TiZr3Mo2C3 (P3m1)

This crystal was built from TiNb3Mo2C3 (P3m1; itself made from Nb2C by substitution) by replacing Nb by Zr.

The geometry is from r2SCAN (our DFT code, 500 eV cutoff) under symmetry constraints. Single-point runs followed with the hybrid HSE06 (our DFT code). Values from PBEsol (our DFT code) and the machine-learned potential MACE-MPA-0 follow a separate relaxation.

Computing times, on virtual CPUs of a shared AMD EPYC server
Method | k-points | One run
r2SCAN (our DFT code) | 11×11×2 | 46 s on 1 CPU
r2SCAN (VASP) | 11×11×2 | not given
PBEsol (our DFT code) | 11×11×2 | 34 s on 1 CPU
revTPSS (VASP) | 11×11×2 | not given
HSE06 (our DFT code) | 10×10×2 | 56 s on 4 CPUs
MACE-MPA-0 | n/a | under 1 s on 1 CPU
One run is the wall time to compute the 9-atom cell from scratch, at fixed geometry with those k-points, plus any analysis of its bands, orbitals and charges, which differs between methods.

The formation energy's elemental references include diamond-cubic C. HSE06 tends to make a metal's bands too wide and its moments too large, so a GGA is often nearer to measurement. The density of states is a broadened average over interpolated bands, and can be 20% or more from the value at the Fermi level itself.

The crystal is trigonal (P3m1). Its primitive cell in fractional coordinates:
a, b, c = 3.183, 3.183, 15.202 Å; α, β, γ = 90°, 90°, 120°
C 0.3333 0.6667 0.002
C 0.3333 0.6667 0.3318
C 0.3333 0.6667 0.6724
Ti 0 0 0.5993
Zr 0 0 0.2436
Zr 0.6667 0.3333 0.418
Zr 0 0 0.9122
Mo 0.6667 0.3333 0.0756
Mo 0.6667 0.3333 0.7451

Property | r2SCAN | HSE06 | PBEsol | MACE-MPA-0
Formation energy (eV/atom) | −0.501 | n/a | −0.461 | −0.441
Volume per atom (Å³) | 14.82 | n/a | 14.42 | 14.39
Bulk modulus (GPa) | n/a | n/a | n/a | 148
Density of states at E_F (states/eV per atom) | 0.96 | 0.59 | 1.01 | n/a
Highest phonon at Γ (cm⁻¹) | n/a | n/a | 621 | 464

It has no band gap in r2SCAN, and the states at the Fermi level are mainly Mo d and Zr d. It has none in HSE06 either.

At 0 K, PBEsol finds it unstable, with imaginary vibration at the zone centre (down to 43i cm⁻¹).